Relaxed structures: Ni5Si

Films of Ni5Si were cut with (001) or (010) faces. Each has the bulk's composition, and bare surfaces. The in-plane lattice was held at the bulk's, and all atoms relaxed.

Ni5Si (Pmmn), spin-polarized, relaxed in r2SCAN+rVV10:
{"group": "Pmmn", "origin": 2, "cell": {"a": 3.475, "b": 7.322, "c": 4.881}, "sites": [["Ni", "2a", 0.25, 0.25, 0.1259], ["Ni", "4e", 0.25, 0.5832, 0.6257], ["Ni", "4e", 0.25, 0.5866, 0.1282], ["Si", "2a", 0.25, 0.25, 0.6237]]}

The (001) surface of Ni5Si (Pmmn), 9.8 Å film, spin-polarized, relaxed in r2SCAN:
24
Lattice="3.4889 0 0 0 7.3409 0 0 0 21.5305" pbc="T T F"
Ni 1.744 1.186 6.58
Ni 1.744 3.67 6.601
Ni 1.744 6.155 6.58
Si 0 0 7.663
Ni 0 2.453 7.686
Ni 0 4.888 7.686
Ni 1.744 1.232 8.942
Ni 1.744 6.109 8.942
Si 1.744 3.67 8.954
Ni 0 0 10.132
Ni 0 2.473 10.136
Ni 0 4.868 10.136
Ni 1.744 1.198 11.394
Ni 1.744 3.67 11.398
Ni 1.744 6.143 11.394
Si 0 0 12.576
Ni 0 2.438 12.589
Ni 0 4.903 12.589
Ni 1.744 1.217 13.845
Ni 1.744 6.124 13.845
Si 1.744 3.67 13.867
Ni 0 0 14.929
Ni 0 2.485 14.95
Ni 0 4.856 14.95

The (001) surface of Ni5Si (Pmmn), 9.8 Å film, spin-polarized, relaxed in PBEsol:
24
Lattice="3.487 0 0 0 7.2936 0 0 0 21.5305" pbc="T T F"
Ni 1.743 1.183 6.587
Ni 1.743 3.647 6.645
Ni 1.743 6.111 6.587
Si 0 0 7.679
Ni 0 2.421 7.695
Ni 0 4.872 7.695
Ni 1.743 1.224 8.952
Si 1.743 3.647 8.956
Ni 1.743 6.07 8.952
Ni 0 0 10.135
Ni 0 2.45 10.142
Ni 0 4.843 10.142
Ni 1.743 1.196 11.389
Ni 1.743 3.647 11.396
Ni 1.743 6.097 11.389
Si 0 0 12.575
Ni 0 2.423 12.579
Ni 0 4.871 12.579
Ni 1.743 1.226 13.835
Ni 1.743 6.068 13.835
Si 1.743 3.647 13.852
Ni 0 0 14.885
Ni 0 2.464 14.943
Ni 0 4.829 14.943

The (001) surface of Ni5Si (Pmmn), 9.8 Å film, spin-polarized, relaxed in r2SCAN+rVV10:
24
Lattice="3.4756 0 0 0 7.3214 0 0 0 21.5305" pbc="T T F"
Ni 1.738 1.184 6.583
Ni 1.738 3.661 6.6
Ni 1.738 6.137 6.583
Si 0 0 7.671
Ni 0 2.448 7.692
Ni 0 4.874 7.692
Ni 1.738 1.228 8.946
Ni 1.738 6.093 8.946
Si 1.738 3.661 8.958
Ni 0 0 10.135
Ni 0 2.465 10.138
Ni 0 4.857 10.138
Ni 1.738 1.196 11.392
Ni 1.738 3.661 11.396
Ni 1.738 6.125 11.392
Si 0 0 12.573
Ni 0 2.432 12.585
Ni 0 4.889 12.585
Ni 1.738 1.213 13.839
Ni 1.738 6.108 13.839
Si 1.738 3.661 13.859
Ni 0 0 14.93
Ni 0 2.476 14.947
Ni 0 4.845 14.947

The (010) surface of Ni5Si (Pmmn), 10.9 Å film, spin-polarized, relaxed in r2SCAN:
18
Lattice="4.8937 0 0 0 3.4889 0 0 0 22.7256" pbc="T T F"
Ni 0.689 1.744 6.568
Ni 3.061 1.744 6.558
Si 1.856 0 7.678
Ni 4.284 0 7.672
Ni 0.602 1.744 8.897
Ni 3.044 1.744 8.939
Ni 1.816 0 10.135
Ni 4.254 0 10.169
Ni 0.606 1.744 11.363
Si 3.039 1.744 11.363
Ni 1.816 0 12.59
Ni 4.254 0 12.556
Ni 0.602 1.744 13.829
Ni 3.044 1.744 13.786
Si 1.856 0 15.048
Ni 4.284 0 15.054
Ni 0.689 1.744 16.158
Ni 3.061 1.744 16.168

The (010) surface of Ni5Si (Pmmn), 10.9 Å film, spin-polarized, relaxed in PBEsol:
18
Lattice="4.8843 0 0 0 3.487 0 0 0 22.7256" pbc="T T F"
Ni 0.65 1.743 6.573
Ni 3.025 1.743 6.595
Si 1.839 0 7.697
Ni 4.276 0 7.688
Ni 0.618 1.743 8.916
Ni 3.058 1.743 8.958
Ni 1.821 0 10.139
Ni 4.26 0 10.167
Ni 0.624 1.743 11.363
Si 3.058 1.743 11.363
Ni 1.821 0 12.586
Ni 4.26 0 12.558
Ni 0.618 1.743 13.81
Ni 3.058 1.743 13.768
Si 1.839 0 15.029
Ni 4.276 0 15.038
Ni 3.025 1.743 16.131
Ni 0.65 1.743 16.153

The (010) surface of Ni5Si (Pmmn), 10.9 Å film, spin-polarized, relaxed in r2SCAN+rVV10:
18
Lattice="4.8801 0 0 0 3.4756 0 0 0 22.7256" pbc="T T F"
Ni 0.685 1.738 6.572
Ni 3.054 1.738 6.562
Si 1.85 0 7.686
Ni 4.272 0 7.681
Ni 0.6 1.738 8.903
Ni 3.036 1.738 8.944
Ni 1.811 0 10.139
Ni 4.243 0 10.171
Ni 0.605 1.738 11.363
Si 3.031 1.738 11.363
Ni 1.811 0 12.587
Ni 4.243 0 12.555
Ni 0.6 1.738 13.822
Ni 3.036 1.738 13.782
Si 1.85 0 15.04
Ni 4.272 0 15.045
Ni 0.685 1.738 16.153
Ni 3.054 1.738 16.164
